BaRuN3 (C2/m)

This crystal was built from BaFeN3 (Pmc21) by replacing Fe by Ru, then relaxing it anew from a structure of space group C2/m.

We optimised the atoms and lattice with plane-wave r2SCAN in VASP, keeping the symmetry. We then ran the hybrid HSE06 (VASP) on the result. For comparison we relaxed it with PBEsol (Quantum ESPRESSO).

Computing times, on virtual CPUs of a shared Intel Xeon server
Method | k-points | One run
r2SCAN (VASP) | 7×7×4 | not given
r2SCAN (GPAW) | 7×7×4 | 7.3 min on 8 CPUs
PBEsol (Quantum ESPRESSO) | 7×7×4 | not given
TPSS (VASP) | 7×7×4 | not given
HSE06 (VASP) | 4×4×2 | not given
sX-LDA (VASP) | 4×4×2 | not given
One run is the wall time to compute the 10-atom cell from scratch, at fixed geometry with those k-points, plus any analysis of its bands, orbitals and charges, which differs between methods.

The cell's proportions changed by 22% as it relaxed. The density of states is a broadened average over interpolated bands, and can be 20% or more from the value at the Fermi level itself.

The crystal is monoclinic (C2/m). Its primitive cell in extended XYZ format, in Å:
10
Lattice="5.7357 -2.404 0.3423 5.7357 2.404 0.3423 -0.7418 0 7.1402" pbc="T T T"
N 3.528 0 6.934
N 7.202 0 0.89
N 3.944 0 3.998
N 6.786 0 3.827
N 4.531 0 0.959
N 6.198 0 6.866
Ru 5.267 0 2.654
Ru 5.462 0 5.171
Ba 1.864 0 2.122
Ba 8.865 0 5.703

At 0 K, the machine-learned potential PET-OMAD-S finds no imaginary vibration in a supercell of 80 atoms. In r2SCAN another structure, of space group Cmcm, lies 53 meV/atom lower.

Method | Band gap (eV) | Formation energy (eV/atom) | Volume per atom (Å³) | Density of states at E_F (states/eV per atom)
r2SCAN | 0.20 | −0.347 | 19.81 | n/a
HSE06 | 0.71 | n/a | n/a | n/a
PBEsol | 0.00 | −0.296 | 19.22 | 0.28

The r2SCAN gap is so narrow that the bands may be crossed or inverted. In GPAW, r2SCAN gives a formation energy of −0.296 eV/atom. Local-orbital vdW-DF-cx in the program SIESTA disagrees on the formation energy, giving −0.495 eV/atom. OFR2 in the program VASP has no result, as it failed a test of convergence.